Relaxed structures from a DFT study of Sc on Al's site in Al2O3 (R-3c)

They can include metastable forms and reference structures, such as a clean host or a free molecule. Learned potentials proposed many of the starting structures, and made any amorphous part.

A periodic cell (Al31O48Sc), relaxed in r2SCAN:
80
Lattice="-4.7595 -8.2436 0 -9.5189 0 0 -4.7595 -2.7479 -8.6638" pbc="T T T"
Al -14.276 -8.244 -8.423
Al -9.52 -8.203 -8.449
Al -11.857 -4.141 -8.448
Al -7.171 -4.148 -8.448
O -13.389 -9.604 -7.575
O -8.506 -9.473 -7.62
O -11.162 -8.366 -7.578
O -15.896 -8.332 -7.575
O -13.543 -6.796 -7.575
O -8.78 -6.741 -7.589
O -10.963 -5.513 -7.589
O -6.208 -5.488 -7.578
O -13.464 -4.386 -7.621
O -8.807 -4.235 -7.589
O -11.177 -2.635 -7.578
O -6.58 -2.632 -7.621
Sc -4.756 -2.751 -6.854
Al -11.891 -6.876 -6.74
Al -7.136 -6.865 -6.74
Al -9.522 -2.751 -6.738
Al -9.516 -5.497 -6.259
Al -16.624 -9.591 -6.245
Al -11.938 -9.604 -6.245
Al -14.267 -5.54 -6.244
O -14.993 -9.728 -5.405
O -10.307 -9.7 -5.354
O -12.634 -8.124 -5.405
O -7.867 -8.126 -5.409
O -15.202 -6.883 -5.404
O -10.438 -6.87 -5.416
O -12.616 -5.614 -5.409
O -7.866 -5.609 -5.416
O -5.483 -4.081 -5.355
O -10.246 -4.014 -5.416
O -8.064 -2.755 -5.409
O -12.761 -2.711 -5.355
Al -14.276 -8.246 -4.562
Al -9.523 -8.237 -4.566
Al -11.888 -4.121 -4.566
Al -7.14 -4.133 -4.565
Al -11.897 -6.867 -4.088
Al -7.141 -6.874 -4.089
Al -9.512 -2.75 -4.09
Al -4.757 -2.749 -4.093
O -8.793 -6.979 -3.253
O -11.162 -5.382 -3.253
O -8.596 -4.129 -3.253
O -10.985 -8.232 -3.23
O -6.214 -8.246 -3.245
O -13.549 -6.982 -3.244
O -6.414 -5.402 -3.23
O -3.828 -4.117 -3.248
O -11.15 -2.857 -3.231
O -6.406 -2.869 -3.248
O -8.787 -1.261 -3.245
O -4.037 -1.259 -3.248
Al -9.516 -5.497 -2.41
Al -4.75 -5.494 -2.416
Al -7.139 -1.383 -2.416
Al -2.383 -1.37 -2.416
Al -14.276 -8.245 -1.924
Al -9.526 -8.243 -1.934
Al -11.891 -4.116 -1.935
Al -7.135 -4.132 -1.935
O -12.632 -8.356 -1.064
O -7.882 -8.36 -1.11
O -10.244 -6.757 -1.087
O -5.484 -6.768 -1.064
O -12.811 -5.482 -1.111
O -8.062 -5.497 -1.087
O -10.245 -4.24 -1.088
O -5.484 -4.232 -1.088
O -7.856 -2.652 -1.11
O -3.11 -2.638 -1.089
O -10.434 -1.37 -1.064
O -5.677 -1.379 -1.089
Al -7.167 -6.872 -0.253
Al -11.883 -6.845 -0.252
Al -9.502 -2.775 -0.253
Al -4.757 -2.749 -0.242

A periodic cell (Al31O48Sc, charge +2), relaxed in r2SCAN:
80
Lattice="-4.7595 -8.2436 0 -9.5189 0 0 -4.7595 -2.7479 -8.6638" pbc="T T T"
Al -9.518 -8.19 -8.457
Al -7.197 -4.136 -8.478
Al -14.267 -8.21 -8.426
Al -11.722 -4.071 -8.438
O -11.062 -2.544 -7.663
O -13.406 -9.546 -7.562
O -8.48 -9.476 -7.638
O -11.155 -8.371 -7.56
O -15.885 -8.252 -7.613
O -8.752 -6.734 -7.606
O -13.539 -6.634 -7.571
O -10.943 -5.509 -7.586
O -6.104 -5.377 -7.556
O -8.801 -4.244 -7.602
O -6.701 -2.619 -7.638
O -13.006 -3.989 -6.981
Sc -4.948 -2.608 -6.907
Al -11.878 -6.863 -6.727
Al -7.122 -6.822 -6.739
Al -9.49 -2.754 -6.748
Al -16.546 -9.52 -6.396
Al -9.509 -5.514 -6.268
Al -12.011 -9.573 -6.235
Al -14.273 -5.54 -6.112
O -12.658 -3.08 -5.802
O -15.026 -9.742 -5.412
O -7.858 -8.18 -5.433
O -12.665 -8.131 -5.392
O -15.218 -6.893 -5.388
O -10.435 -6.891 -5.421
O -7.862 -5.629 -5.426
O -10.226 -4.042 -5.421
O -8.083 -2.751 -5.401
O -10.315 -9.73 -5.346
O -12.617 -5.688 -5.337
O -5.512 -4.041 -5.324
Al -9.509 -8.25 -4.587
Al -14.302 -8.266 -4.54
Al -11.822 -4.248 -4.533
Al -7.199 -4.153 -4.548
Al -11.913 -6.922 -4.068
Al -7.145 -6.894 -4.08
Al -9.53 -2.757 -4.101
Al -4.917 -2.795 -4.002
O -8.796 -7.01 -3.268
O -3.848 -4.114 -3.293
O -11.204 -2.87 -3.3
O -4.036 -1.332 -3.336
O -10.99 -8.264 -3.224
O -6.229 -8.264 -3.235
O -13.567 -7.005 -3.217
O -11.174 -5.418 -3.242
O -6.44 -5.402 -3.223
O -8.628 -4.13 -3.232
O -6.501 -2.87 -3.189
O -8.82 -1.278 -3.223
Al -2.418 -1.381 -2.458
Al -9.524 -5.523 -2.425
Al -4.778 -5.506 -2.419
Al -7.184 -1.363 -2.386
Al -11.924 -4.129 -1.956
Al -14.294 -8.237 -1.914
Al -9.54 -8.239 -1.949
Al -7.162 -4.113 -1.896
O -7.896 -8.37 -1.148
O -10.236 -6.742 -1.119
O -12.836 -5.478 -1.134
O -8.084 -5.466 -1.066
O -10.282 -4.255 -1.118
O -5.493 -4.227 -1.092
O -3.09 -2.64 -1.104
O -5.661 -1.391 -1.111
O -12.641 -8.362 -1.021
O -5.504 -6.773 -1.04
O -7.897 -2.59 -0.99
O -10.402 -1.353 -1.005
Al -7.2 -6.859 -0.273
Al -11.874 -6.819 -0.319
Al -9.584 -2.843 -0.336
Al -4.741 -2.761 -0.249

A periodic cell (Al31O48Sc, charge -2), relaxed in r2SCAN:
80
Lattice="-4.7595 -8.2436 0 -9.5189 0 0 -4.7595 -2.7479 -8.6638" pbc="T T T"
Al -9.518 -8.179 -8.461
Al -11.843 -4.153 -8.462
Al -7.195 -4.155 -8.463
Al -14.276 -8.244 -8.443
O -13.423 -9.588 -7.589
O -8.445 -9.35 -7.576
O -11.165 -8.363 -7.59
O -15.867 -8.311 -7.591
O -13.542 -6.833 -7.589
O -8.77 -6.717 -7.609
O -10.953 -5.533 -7.609
O -6.212 -5.49 -7.591
O -13.392 -4.503 -7.574
O -8.833 -4.235 -7.609
O -11.178 -2.634 -7.591
O -6.718 -2.637 -7.58
Sc -4.76 -2.751 -7.025
Al -11.9 -6.884 -6.741
Al -7.125 -6.866 -6.741
Al -9.53 -2.739 -6.741
Al -9.519 -5.495 -6.286
Al -16.635 -9.58 -6.232
Al -11.942 -9.615 -6.232
Al -14.258 -5.535 -6.231
O -15 -9.728 -5.417
O -10.313 -9.684 -5.379
O -12.635 -8.127 -5.416
O -7.883 -8.097 -5.43
O -15.202 -6.879 -5.417
O -10.428 -6.865 -5.439
O -12.59 -5.615 -5.429
O -7.878 -5.601 -5.439
O -5.496 -4.092 -5.379
O -10.25 -4.023 -5.439
O -8.084 -2.778 -5.431
O -12.745 -2.714 -5.38
Al -9.529 -8.241 -4.589
Al -11.891 -4.116 -4.588
Al -7.137 -4.132 -4.589
Al -14.279 -8.244 -4.399
Al -4.759 -2.748 -4.186
Al -11.903 -6.864 -4.109
Al -7.14 -6.877 -4.109
Al -9.511 -2.745 -4.109
O -10.962 -8.226 -3.267
O -6.288 -8.247 -3.326
O -8.797 -6.969 -3.268
O -13.517 -6.918 -3.327
O -11.155 -5.382 -3.267
O -6.433 -5.38 -3.266
O -8.602 -4.135 -3.269
O -3.839 -4.118 -3.278
O -11.161 -2.88 -3.267
O -6.406 -2.859 -3.278
O -8.752 -1.321 -3.325
O -4.031 -1.265 -3.278
Al -4.755 -5.543 -2.472
Al -7.18 -1.355 -2.473
Al -2.341 -1.347 -2.472
Al -9.518 -5.496 -2.425
Al -9.526 -8.258 -1.964
Al -11.909 -4.108 -1.964
Al -7.123 -4.119 -1.964
O -7.88 -8.357 -1.128
O -12.473 -8.335 -1.143
O -10.229 -6.756 -1.101
O -5.579 -6.639 -1.138
O -12.815 -5.485 -1.129
O -8.071 -5.48 -1.103
O -10.255 -4.252 -1.102
O -5.487 -4.207 -1.107
O -3.136 -2.651 -1.107
O -7.863 -2.646 -1.128
O -10.501 -1.512 -1.138
O -5.657 -1.39 -1.107
Al -14.274 -8.245 -0.958
Al -4.761 -2.749 -0.272
Al -7.206 -6.86 -0.235
Al -11.858 -6.815 -0.233
Al -9.494 -2.811 -0.233

A periodic cell (Al31O48Sc, charge -4), relaxed in r2SCAN:
80
Lattice="-4.7595 -8.2436 0 -9.5189 0 0 -4.7595 -2.7479 -8.6638" pbc="T T T"
O -13.744 -3.814 -8.592
Al -7.208 -4.164 -8.483
Al -9.458 -8.254 -8.397
Al -14.231 -8.202 -8.402
Al -11.944 -4.019 -8.235
O -15.702 -10.662 -7.683
O -8.414 -9.496 -7.619
O -15.845 -8.25 -7.554
O -8.741 -6.766 -7.553
O -13.506 -6.743 -7.561
O -10.912 -5.641 -7.569
O -6.232 -5.47 -7.586
O -8.807 -4.253 -7.567
O -6.588 -2.677 -7.604
O -13.326 -9.557 -7.534
O -11.109 -8.411 -7.535
Sc -4.632 -3.023 -6.812
Al -11.885 -6.965 -6.681
Al -7.099 -6.836 -6.719
Al -9.454 -2.718 -6.729
Al -16.625 -9.574 -6.267
Al -9.496 -5.541 -6.26
Al -11.852 -9.681 -6.214
Al -14.26 -5.484 -6.104
Al -12.089 -4.141 -5.794
O -10.253 -4.031 -5.468
O -14.99 -9.723 -5.371
O -12.618 -8.219 -5.368
O -7.863 -8.109 -5.406
O -15.198 -6.874 -5.368
O -10.381 -6.917 -5.397
O -7.873 -5.611 -5.382
O -8.094 -2.764 -5.371
O -10.284 -9.743 -5.321
O -12.547 -5.811 -5.319
O -5.625 -4.079 -5.181
O -12.761 -2.582 -5.207
Al -9.515 -8.291 -4.548
Al -7.218 -4.12 -4.476
Al -14.261 -8.259 -4.436
Al -7.144 -6.888 -4.064
Al -9.638 -2.788 -4.057
Al -11.861 -6.846 -3.986
Al -4.751 -2.809 -4.049
O -6.265 -8.253 -3.272
O -10.936 -8.263 -3.244
O -13.557 -6.988 -3.25
O -8.78 -6.982 -3.232
O -6.459 -5.438 -3.152
O -3.955 -4.157 -3.152
O -8.628 -4.143 -3.235
O -6.431 -2.871 -3.168
O -11.161 -2.843 -3.174
O -4.069 -1.258 -3.204
O -11.121 -5.48 -3.117
O -8.808 -1.3 -3.142
Al -2.417 -1.387 -2.467
Al -4.756 -5.561 -2.375
Al -9.516 -5.504 -2.363
Al -7.111 -1.381 -2.337
Al -11.929 -4.126 -2.117
Al -9.541 -8.245 -1.903
Al -7.112 -4.141 -1.877
Al -14.185 -8.42 -1.565
O -12.388 -8.156 -1.274
O -10.689 -1.457 -1.191
O -7.934 -8.333 -1.074
O -10.151 -6.717 -1.058
O -12.805 -5.463 -1.084
O -10.226 -4.229 -1.068
O -7.835 -2.701 -1.082
O -3.204 -2.678 -1.086
O -5.457 -6.833 -1.016
O -8.019 -5.5 -1.04
O -5.504 -4.304 -1.013
O -5.675 -1.39 -1.039
Al -11.808 -6.775 -0.267
Al -9.549 -2.734 -0.259
Al -7.143 -6.906 -0.197
Al -4.795 -2.784 -0.234

A periodic cell (Al31O48Sc, charge -3, atomic moments summing to 0.7 μB), relaxed in r2SCAN:
80
Lattice="-4.7595 -8.2436 0 -9.5189 0 0 -4.7595 -2.7479 -8.6638" pbc="T T T"
Al -9.513 -8.165 -8.455
Al -7.197 -4.162 -8.462
Al -14.27 -8.292 -8.444
Al -12.026 -4.089 -8.311
O -13.375 -9.614 -7.597
O -8.46 -9.334 -7.604
O -11.15 -8.361 -7.593
O -15.867 -8.317 -7.6
O -13.542 -6.936 -7.577
O -8.798 -6.697 -7.605
O -10.985 -5.495 -7.596
O -6.272 -5.525 -7.594
O -8.831 -4.225 -7.607
O -11.096 -2.586 -7.592
O -6.63 -2.644 -7.647
O -13.493 -4.7 -7.415
Sc -4.645 -2.834 -7.01
Al -7.15 -6.885 -6.756
Al -11.909 -6.894 -6.741
Al -9.49 -2.73 -6.738
Al -16.615 -9.595 -6.269
Al -11.878 -9.642 -6.265
Al -9.521 -5.493 -6.289
Al -14.277 -5.588 -6.12
O -10.412 -6.87 -5.455
O -14.977 -9.73 -5.414
O -10.268 -9.718 -5.395
O -12.605 -8.161 -5.417
O -7.881 -8.114 -5.449
O -15.236 -6.916 -5.418
O -12.556 -5.639 -5.4
O -7.879 -5.604 -5.426
O -10.231 -4.022 -5.423
O -8.049 -2.788 -5.444
O -12.7 -2.723 -5.36
O -5.493 -4.115 -5.324
Al -9.515 -8.255 -4.615
Al -11.873 -4.129 -4.566
Al -7.132 -4.138 -4.565
Al -14.27 -8.258 -4.401
Al -4.749 -2.751 -4.181
Al -11.895 -6.88 -4.101
Al -7.14 -6.885 -4.108
Al -9.501 -2.743 -4.107
O -13.561 -6.858 -3.436
O -6.287 -8.256 -3.339
O -10.902 -8.242 -3.337
O -8.785 -6.962 -3.276
O -11.144 -5.387 -3.257
O -8.595 -4.129 -3.262
O -3.828 -4.109 -3.268
O -6.406 -2.853 -3.255
O -8.741 -1.328 -3.324
O -4.016 -1.271 -3.28
O -6.432 -5.394 -3.235
O -11.141 -2.875 -3.239
Al -4.742 -5.557 -2.457
Al -2.336 -1.33 -2.458
Al -9.508 -5.495 -2.415
Al -7.162 -1.31 -2.449
Al -9.526 -8.253 -1.981
Al -11.91 -4.088 -1.947
Al -7.133 -4.091 -1.944
O -12.448 -8.029 -1.514
O -7.891 -8.351 -1.146
O -10.201 -6.744 -1.107
O -5.497 -6.716 -1.085
O -8.044 -5.491 -1.111
O -12.822 -5.431 -1.126
O -10.249 -4.249 -1.099
O -5.505 -4.207 -1.091
O -7.896 -2.617 -1.096
O -3.166 -2.631 -1.105
O -10.519 -1.483 -1.099
O -5.714 -1.344 -1.115
Al -14.1 -8.328 -0.954
Al -7.168 -6.881 -0.254
Al -11.875 -6.83 -0.27
Al -4.821 -2.701 -0.269
Al -9.518 -2.835 -0.167

A periodic cell (Al31O48Sc, charge -1, atomic moments summing to 0.8 μB), relaxed in r2SCAN:
80
Lattice="-4.7595 -8.2436 0 -9.5189 0 0 -4.7595 -2.7479 -8.6638" pbc="T T T"
Al -9.514 -8.206 -8.45
Al -11.868 -4.143 -8.452
Al -7.173 -4.138 -8.451
Al -14.278 -8.244 -8.432
O -13.415 -9.592 -7.578
O -8.455 -9.394 -7.62
O -11.165 -8.358 -7.589
O -15.874 -8.315 -7.578
O -13.543 -6.824 -7.579
O -8.778 -6.729 -7.6
O -10.959 -5.52 -7.6
O -6.216 -5.491 -7.59
O -13.425 -4.469 -7.619
O -8.818 -4.235 -7.599
O -11.175 -2.637 -7.59
O -6.669 -2.625 -7.62
Sc -4.761 -2.752 -6.923
Al -11.897 -6.877 -6.747
Al -7.133 -6.866 -6.746
Al -9.526 -2.745 -6.746
Al -16.642 -9.59 -6.258
Al -11.931 -9.615 -6.256
Al -14.264 -5.525 -6.257
Al -9.519 -5.495 -6.273
O -14.999 -9.724 -5.406
O -10.331 -9.664 -5.351
O -12.638 -8.129 -5.406
O -7.862 -8.113 -5.405
O -15.199 -6.881 -5.406
O -10.438 -6.863 -5.425
O -12.614 -5.624 -5.405
O -7.874 -5.609 -5.424
O -5.503 -4.12 -5.35
O -10.246 -4.015 -5.425
O -8.08 -2.752 -5.406
O -12.724 -2.708 -5.355
Al -9.527 -8.237 -4.578
Al -11.89 -4.117 -4.578
Al -7.14 -4.133 -4.578
Al -14.279 -8.244 -4.549
Al -4.761 -2.748 -4.189
Al -11.902 -6.867 -4.096
Al -7.14 -6.875 -4.096
Al -9.514 -2.747 -4.096
O -8.795 -6.974 -3.26
O -11.161 -5.381 -3.261
O -8.6 -4.131 -3.261
O -3.833 -4.112 -3.267
O -6.404 -2.868 -3.268
O -4.041 -1.262 -3.267
O -10.986 -8.224 -3.234
O -6.216 -8.243 -3.241
O -13.549 -6.982 -3.242
O -6.423 -5.402 -3.233
O -11.148 -2.86 -3.234
O -8.792 -1.261 -3.243
Al -9.519 -5.496 -2.415
Al -4.751 -5.487 -2.429
Al -7.136 -1.386 -2.429
Al -2.39 -1.372 -2.428
Al -14.277 -8.244 -1.865
Al -9.531 -8.245 -1.949
Al -11.893 -4.11 -1.949
Al -7.131 -4.132 -1.949
O -12.6 -8.356 -1.086
O -7.89 -8.357 -1.132
O -10.248 -6.754 -1.097
O -5.501 -6.738 -1.083
O -12.809 -5.475 -1.134
O -8.065 -5.498 -1.098
O -10.243 -4.237 -1.098
O -5.484 -4.226 -1.098
O -7.857 -2.657 -1.135
O -3.118 -2.638 -1.098
O -10.452 -1.395 -1.083
O -5.675 -1.382 -1.099
Al -4.759 -2.748 -0.254
Al -7.174 -6.877 -0.248
Al -11.889 -6.835 -0.248
Al -9.493 -2.775 -0.248

A periodic cell (Al75O114Sc), relaxed in r2SCAN:
190
Lattice="7.1392 9.6176 4.3319 11.8987 -1.3739 -4.3319 -4.7595 10.9915 -4.3319" pbc="T T T"
O 7.946 7.982 -7.62
O 5.319 9.736 -7.62
O 8.151 11.134 -7.62
Sc 7.139 9.617 -6.846
Al 7.144 6.824 -6.243
Al 4.717 11.009 -6.243
Al 9.555 11.018 -6.243
O 8.791 4.228 -5.413
O 6.211 5.476 -5.412
O 10.979 5.497 -5.419
O 4.027 6.754 -5.415
O 8.798 6.753 -5.412
O 6.413 8.288 -5.354
O 1.65 8.352 -5.419
O 11.174 8.354 -5.415
O 3.829 9.612 -5.412
O 8.652 9.653 -5.353
O 1.646 10.881 -5.413
O 6.351 10.91 -5.353
O 11.189 10.884 -5.411
O 4.016 12.491 -5.411
O 8.789 12.486 -5.412
O 6.215 13.744 -5.415
O 10.979 13.742 -5.413
O 8.787 15.003 -5.419
Al 7.141 4.116 -4.569
Al 11.901 4.137 -4.576
Al 0.011 8.233 -4.576
Al 4.755 8.233 -4.558
Al 9.529 8.245 -4.558
Al 2.374 12.366 -4.569
Al 7.132 12.374 -4.558
Al 11.902 12.37 -4.569
Al 9.504 16.481 -4.576
Al 11.895 1.419 -4.115
Al 4.758 5.492 -4.089
Al 9.518 5.496 -4.093
Al -2.339 9.597 -4.116
Al 2.38 9.618 -4.093
Al 7.139 9.617 -4.081
Al 11.902 9.618 -4.089
Al 4.756 13.742 -4.088
Al 9.518 13.738 -4.093
Al 11.86 17.835 -4.116
O 12.631 2.882 -3.258
O 10.439 4.123 -3.252
O 3.108 5.385 -3.251
O 7.866 5.387 -3.25
O 12.627 5.393 -3.253
O 0.736 6.976 -3.253
O -1.44 8.229 -3.258
O 12.819 8.242 -3.251
O 0.731 9.506 -3.252
O 3.111 11.102 -3.25
O 5.489 15.224 -3.251
O 10.246 15.222 -3.252
O 8.053 16.483 -3.253
O 10.225 17.741 -3.258
O 8.018 0.029 -3.24
O 10.25 1.258 -3.245
O 7.866 2.863 -3.25
O 5.682 4.119 -3.248
O 5.476 6.968 -3.229
O 10.248 6.978 -3.247
O 3.298 8.244 -3.247
O 8.067 8.244 -3.237
O 5.486 9.5 -3.237
O 10.264 9.502 -3.229
O -1.656 11.102 -3.245
O 7.864 11.108 -3.237
O 12.629 11.104 -3.248
O 0.925 12.364 -3.25
O 5.676 12.382 -3.229
O 10.439 12.363 -3.25
O -1.604 13.65 -3.24
O 3.106 13.628 -3.248
O 7.87 13.63 -3.247
O 12.625 13.624 -3.25
O 15.002 15.172 -3.24
O 12.822 16.491 -3.245
Al 4.757 2.752 -2.408
Al 9.518 2.751 -2.407
Al 14.281 2.755 -2.411
Al -2.375 6.862 -2.411
Al 2.382 6.871 -2.408
Al 7.136 6.871 -2.405
Al 11.896 6.87 -2.408
Al 0.003 10.99 -2.407
Al 4.761 10.992 -2.405
Al 9.518 10.989 -2.405
Al 14.275 10.988 -2.408
Al 2.384 15.112 -2.408
Al 7.139 15.11 -2.408
Al 11.895 15.111 -2.407
Al 9.51 19.234 -2.411
Al 4.759 0.002 -1.928
Al 2.384 4.131 -1.936
Al 7.14 4.125 -1.925
Al 11.897 4.124 -1.93
Al 0.003 8.243 -1.93
Al 4.758 8.243 -1.92
Al 9.519 8.243 -1.919
Al 14.267 8.242 -1.936
Al 2.382 12.363 -1.925
Al 7.139 12.366 -1.919
Al 11.895 12.364 -1.925
Al 16.655 12.364 -1.928
Al 0.001 16.485 -1.928
Al 4.765 16.478 -1.936
Al 9.516 16.485 -1.93
O 4.038 1.49 -1.084
O 1.464 2.765 -1.109
O 6.218 2.751 -1.083
O -0.729 4.018 -1.087
O 4.034 4.016 -1.087
O 8.79 4.013 -1.084
O 1.652 5.612 -1.087
O 6.411 5.607 -1.08
O 11.168 5.606 -1.087
O 15.921 5.603 -1.088
O 3.836 6.871 -1.081
O 8.596 6.869 -1.08
O 13.351 6.868 -1.087
O 1.65 8.133 -1.087
O 6.409 8.132 -1.078
O 11.168 8.13 -1.08
O 15.91 8.128 -1.11
O 4.03 9.729 -1.08
O 8.79 9.728 -1.077
O 13.542 9.729 -1.087
O 1.46 10.989 -1.084
O 6.217 10.991 -1.077
O 10.975 10.992 -1.08
O 15.727 10.995 -1.084
O 4.03 12.252 -1.08
O 8.79 12.253 -1.08
O 13.545 12.253 -1.082
O 1.653 13.848 -1.083
O 11.166 13.849 -1.084
O 6.412 13.851 -1.08
O 3.84 15.107 -1.087
O 8.598 15.113 -1.088
O 1.651 16.366 -1.084
O 6.413 16.372 -1.087
O 4.042 17.958 -1.11
O 6.224 19.23 -1.088
Al 2.399 1.404 -0.249
Al 4.76 5.5 -0.242
Al 9.52 5.496 -0.244
Al 2.379 9.616 -0.244
Al 7.139 9.617 -0.24
Al 11.894 9.616 -0.242
Al 16.621 9.619 -0.249
Al 4.762 13.736 -0.242
Al 9.518 13.74 -0.244
Al 2.396 17.828 -0.249
Al 4.777 2.757 0.241
Al 2.379 6.872 0.237
Al 7.139 6.868 0.241
Al 11.896 6.868 0.237
Al 4.757 10.991 0.241
Al 9.519 10.992 0.241
Al 14.26 11.002 0.241
Al 2.379 15.092 0.241
Al 7.141 15.112 0.237
O 5.497 4.242 1.081
O 3.304 5.502 1.082
O 8.062 5.493 1.078
O 5.489 6.763 1.087
O 10.25 6.755 1.074
O 3.105 8.353 1.074
O 7.867 8.354 1.085
O 12.62 8.354 1.081
O 5.681 9.618 1.085
O 10.435 9.616 1.087
O 3.105 10.88 1.078
O 7.868 10.879 1.085
O 12.615 10.883 1.081
O 5.492 12.472 1.087
O 10.249 12.479 1.079
O 3.304 13.727 1.081
O 8.061 13.743 1.074
O 5.492 14.996 1.081
Al 4.752 8.248 1.917
Al 9.518 8.235 1.917
Al 7.146 12.369 1.917
Al 7.139 9.617 2.401
O 6.221 8.245 3.264
O 8.786 9.509 3.265
O 6.409 11.098 3.264

A periodic cell (Al75O114Sc, charge -2), relaxed in r2SCAN:
190
Lattice="7.1392 9.6176 4.3319 11.8987 -1.3739 -4.3319 -4.7595 10.9915 -4.3319" pbc="T T T"
O 8.022 7.862 -7.551
O 5.179 9.73 -7.552
O 8.217 11.259 -7.551
Sc 7.139 9.616 -6.982
Al 7.153 6.841 -6.221
Al 4.728 10.993 -6.221
Al 9.536 11.017 -6.221
O 8.798 4.217 -5.405
O 6.213 5.473 -5.407
O 10.985 5.498 -5.414
O 4.023 6.75 -5.412
O 8.807 6.728 -5.385
O 1.65 8.345 -5.414
O 6.397 8.271 -5.353
O 11.18 8.351 -5.412
O 3.803 9.616 -5.385
O 8.675 9.646 -5.353
O 1.634 10.879 -5.405
O 6.345 10.932 -5.353
O 11.19 10.886 -5.407
O 4.014 12.491 -5.407
O 8.807 12.506 -5.385
O 6.215 13.749 -5.412
O 10.985 13.753 -5.405
O 8.782 15.006 -5.414
Al 7.146 4.119 -4.568
Al 11.907 4.146 -4.575
Al 0.018 8.223 -4.575
Al 4.758 8.233 -4.558
Al 9.528 8.247 -4.558
Al 2.375 12.36 -4.569
Al 7.131 12.371 -4.559
Al 11.897 12.371 -4.569
Al 9.492 16.481 -4.575
Al 7.139 9.617 -4.164
Al 11.894 1.442 -4.111
Al 4.76 5.49 -4.086
Al 9.519 5.498 -4.084
Al -2.318 9.586 -4.111
Al 2.383 9.615 -4.084
Al 11.903 9.619 -4.086
Al 4.755 13.741 -4.086
Al 9.516 13.737 -4.084
Al 11.841 17.822 -4.111
O 12.633 2.907 -3.251
O 3.109 5.385 -3.251
O 7.861 5.385 -3.25
O 12.628 5.403 -3.251
O 0.745 6.97 -3.251
O -1.418 8.214 -3.251
O 8.069 8.247 -3.255
O 12.819 8.243 -3.251
O 5.488 9.496 -3.255
O 3.113 11.107 -3.251
O 7.86 11.107 -3.255
O 10.443 12.358 -3.25
O 5.489 15.223 -3.251
O 8.044 16.477 -3.251
O 10.203 17.729 -3.251
O 7.974 0.059 -3.23
O 10.24 1.265 -3.236
O 7.864 2.869 -3.246
O 5.681 4.117 -3.247
O 10.437 4.131 -3.24
O 5.474 6.96 -3.227
O 10.255 6.982 -3.248
O 3.299 8.235 -3.248
O 0.739 9.503 -3.24
O 10.273 9.503 -3.227
O -1.644 11.107 -3.236
O 12.631 11.104 -3.247
O 0.933 12.363 -3.246
O 5.671 12.387 -3.227
O 3.105 13.629 -3.247
O 7.863 13.633 -3.248
O 12.62 13.619 -3.246
O -1.556 13.673 -3.23
O 14.999 15.118 -3.23
O 10.241 15.216 -3.24
O 12.822 16.478 -3.236
Al 4.754 2.752 -2.405
Al 9.517 2.75 -2.4
Al 14.287 2.751 -2.404
Al -2.381 6.86 -2.404
Al 2.391 6.87 -2.403
Al 7.138 6.888 -2.405
Al 11.892 6.878 -2.403
Al 0.003 10.99 -2.4
Al 4.777 10.982 -2.405
Al 9.503 10.98 -2.405
Al 14.277 10.983 -2.404
Al 2.387 15.115 -2.405
Al 7.135 15.102 -2.403
Al 11.897 15.11 -2.4
Al 9.512 19.24 -2.404
Al 4.744 -0.009 -1.926
Al 2.376 4.124 -1.939
Al 7.141 4.131 -1.927
Al 11.898 4.127 -1.928
Al 0.006 8.24 -1.928
Al 14.277 8.238 -1.939
Al 4.779 8.253 -1.914
Al 9.5 8.255 -1.914
Al 7.138 12.342 -1.914
Al 2.387 12.358 -1.927
Al 11.889 12.361 -1.927
Al 16.672 12.355 -1.925
Al 0.001 16.504 -1.925
Al 4.764 16.488 -1.939
Al 9.514 16.483 -1.928
O 4.055 1.501 -1.078
O 1.465 2.763 -1.105
O 6.228 2.753 -1.081
O 4.037 4.022 -1.092
O 8.79 4.011 -1.083
O -0.723 4.054 -1.079
O 1.659 5.615 -1.085
O 6.412 5.6 -1.083
O 11.171 5.605 -1.084
O 15.887 5.589 -1.078
O 8.607 6.841 -1.118
O 3.837 6.875 -1.082
O 13.345 6.872 -1.085
O 1.649 8.131 -1.084
O 6.416 8.125 -1.084
O 11.165 8.128 -1.082
O 15.912 8.13 -1.105
O 4.001 9.733 -1.118
O 8.792 9.737 -1.084
O 13.535 9.727 -1.092
O 1.459 10.989 -1.084
O 6.209 10.988 -1.085
O 10.982 10.995 -1.084
O 15.71 11.003 -1.078
O 4.024 12.255 -1.084
O 8.809 12.276 -1.118
O 13.539 12.259 -1.081
O 1.651 13.838 -1.081
O 6.416 13.848 -1.082
O 11.168 13.85 -1.084
O 3.845 15.101 -1.092
O 8.597 15.114 -1.084
O 1.653 16.346 -1.078
O 6.413 16.363 -1.085
O 4.04 17.958 -1.104
O 6.253 19.206 -1.079
Al 2.428 1.434 -0.211
Al 4.763 5.504 -0.241
Al 9.519 5.499 -0.245
Al 2.383 9.615 -0.245
Al 11.889 9.615 -0.241
Al 16.581 9.628 -0.211
Al 4.766 13.731 -0.241
Al 9.515 13.736 -0.245
Al 2.408 17.788 -0.211
Al 7.139 9.617 -0.062
Al 4.799 2.766 0.24
Al 2.386 6.873 0.243
Al 7.144 6.873 0.229
Al 11.891 6.872 0.243
Al 4.761 10.985 0.229
Al 9.513 10.992 0.229
Al 14.242 11.016 0.241
Al 2.376 15.068 0.24
Al 7.14 15.105 0.243
O 7.905 8.291 1.008
O 5.607 9.616 1.007
O 7.904 10.944 1.007
O 5.506 4.242 1.082
O 3.301 5.497 1.082
O 8.065 5.481 1.072
O 5.478 6.743 1.068
O 10.252 6.754 1.078
O 3.104 8.352 1.077
O 12.627 8.353 1.082
O 10.458 9.615 1.068
O 3.095 10.883 1.072
O 12.61 10.89 1.083
O 5.481 12.492 1.068
O 10.258 12.486 1.072
O 3.301 13.718 1.083
O 8.062 13.744 1.078
O 5.49 15.001 1.082
Al 4.806 8.282 1.879
Al 9.462 8.264 1.879
Al 7.15 12.305 1.879
O 6.156 8.101 3.214
O 8.943 9.524 3.213
O 6.317 11.225 3.214
Al 7.14 9.616 3.409
